Relaxed structures: Ti2V2W3

One point defect at a time was put into Ti2V2W3: Ti vacancy; V-on-W antisite (8-fold site). The perfect cell has 28 atoms. Its lattice was held, and the atoms relaxed.

Ti2V2W3 (R-3m), relaxed in r2SCAN+rVV10:
{"group": "R-3m", "cell": {"a": 4.416, "c": 18.787}, "sites": [["Ti", "6c", 0, 0, 0.4244], ["V", "6c", 0, 0, 0.2866], ["W", "3a", 0, 0, 0], ["W", "6c", 0, 0, 0.145]]}

A neutral Ti vacancy in Ti2V2W3 (R-3m), 28-atom cell, relaxed in r2SCAN:
{"group": "R3m", "cell": {"a": 8.857, "c": 18.826}, "sites": [["Ti", "3a", 0, 0, 0.5622], ["Ti", "9b", 0.0016, 0.5008, 0.5764], ["Ti", "9b", 0.1679, 0.3358, 0.7571], ["V", "3a", 0, 0, 0.3005], ["V", "3a", 0, 0, 0.7133], ["V", "9b", 0.0013, 0.5007, 0.285], ["V", "9b", 0.1742, 0.3484, 0.0489], ["W", "3a", 0, 0, 0.1438], ["W", "3a", 0, 0, 0.8556], ["W", "3a", 0, 0, 0.9991], ["W", "9b", 0.0038, 0.5019, 0.1444], ["W", "9b", 0.0061, 0.503, 0.8553], ["W", "9b", 0.1712, 0.3423, 0.333]]}

A neutral Ti vacancy in Ti2V2W3 (R-3m), 28-atom cell, relaxed in PBEsol:
{"group": "R3m", "cell": {"a": 8.785, "c": 18.732}, "sites": [["Ti", "3a", 0, 0, 0.5634], ["Ti", "9b", 0.0014, 0.5007, 0.5758], ["Ti", "9b", 0.1674, 0.3348, 0.7577], ["V", "3a", 0, 0, 0.299], ["V", "3a", 0, 0, 0.7137], ["V", "9b", 0.0008, 0.5004, 0.2856], ["V", "9b", 0.1737, 0.3475, 0.0484], ["W", "3a", 0, 0, 0.1435], ["W", "3a", 0, 0, 0.8557], ["W", "3a", 0, 0, 0.9995], ["W", "9b", 0.0041, 0.502, 0.144], ["W", "9b", 0.0055, 0.5027, 0.8557], ["W", "9b", 0.1709, 0.3417, 0.333]]}

A neutral Ti vacancy in Ti2V2W3 (R-3m), 28-atom cell, relaxed in r2SCAN+rVV10:
{"group": "R3m", "cell": {"a": 8.831, "c": 18.787}, "sites": [["Ti", "3a", 0, 0, 0.5625], ["Ti", "9b", 0.0018, 0.5009, 0.5764], ["Ti", "9b", 0.1679, 0.3358, 0.7571], ["V", "3a", 0, 0, 0.3004], ["V", "3a", 0, 0, 0.713], ["V", "9b", 0.0013, 0.5006, 0.2852], ["V", "9b", 0.1743, 0.3486, 0.0489], ["W", "3a", 0, 0, 0.1437], ["W", "3a", 0, 0, 0.8556], ["W", "3a", 0, 0, 0.9991], ["W", "9b", 0.004, 0.502, 0.1443], ["W", "9b", 0.0061, 0.503, 0.8554], ["W", "9b", 0.1712, 0.3423, 0.3329]]}

A neutral V-on-W antisite (8-fold site) in Ti2V2W3 (R-3m), 28-atom cell, relaxed in r2SCAN:
{"group": "R3m", "cell": {"a": 8.857, "c": 18.826}, "sites": [["Ti", "3a", 0, 0, 0.0754], ["Ti", "3a", 0, 0, 0.9237], ["Ti", "9b", 0.1677, 0.3354, 0.4084], ["Ti", "9b", 0.1684, 0.3368, 0.258], ["V", "3a", 0, 0, 0.2137], ["V", "3a", 0, 0, 0.6467], ["V", "3a", 0, 0, 0.7859], ["V", "9b", 0.0014, 0.5007, 0.214], ["V", "9b", 0.1667, 0.3334, 0.1198], ["W", "3a", 0, 0, 0.3545], ["W", "3a", 0, 0, 0.5005], ["W", "9b", 0.001, 0.5005, 0.3547], ["W", "9b", 0.1668, 0.3335, 0.9784], ["W", "9b", 0.1669, 0.3338, 0.8333]]}

A neutral V-on-W antisite (8-fold site) in Ti2V2W3 (R-3m), 28-atom cell, relaxed in PBEsol:
{"group": "R3m", "cell": {"a": 8.785, "c": 18.732}, "sites": [["Ti", "3a", 0, 0, 0.0749], ["Ti", "3a", 0, 0, 0.9242], ["Ti", "9b", 0.1676, 0.3352, 0.4081], ["Ti", "9b", 0.1685, 0.3369, 0.2584], ["V", "3a", 0, 0, 0.2134], ["V", "3a", 0, 0, 0.6461], ["V", "3a", 0, 0, 0.7862], ["V", "9b", 0.0015, 0.5007, 0.2138], ["V", "9b", 0.1668, 0.3337, 0.12], ["W", "3a", 0, 0, 0.355], ["W", "3a", 0, 0, 0.5005], ["W", "9b", 0.0014, 0.5007, 0.355], ["W", "9b", 0.1668, 0.3336, 0.9779], ["W", "9b", 0.1669, 0.3337, 0.8333]]}

A neutral V-on-W antisite (8-fold site) in Ti2V2W3 (R-3m), 28-atom cell, relaxed in r2SCAN+rVV10:
{"group": "R3m", "cell": {"a": 8.831, "c": 18.787}, "sites": [["Ti", "3a", 0, 0, 0.0752], ["Ti", "3a", 0, 0, 0.9238], ["Ti", "9b", 0.1677, 0.3354, 0.4083], ["Ti", "9b", 0.1685, 0.337, 0.2582], ["V", "3a", 0, 0, 0.2134], ["V", "3a", 0, 0, 0.6467], ["V", "3a", 0, 0, 0.7862], ["V", "9b", 0.0014, 0.5007, 0.2138], ["V", "9b", 0.1667, 0.3334, 0.12], ["W", "3a", 0, 0, 0.3545], ["W", "3a", 0, 0, 0.5005], ["W", "9b", 0.0011, 0.5005, 0.3547], ["W", "9b", 0.1668, 0.3335, 0.9783], ["W", "9b", 0.1669, 0.3338, 0.8333]]}
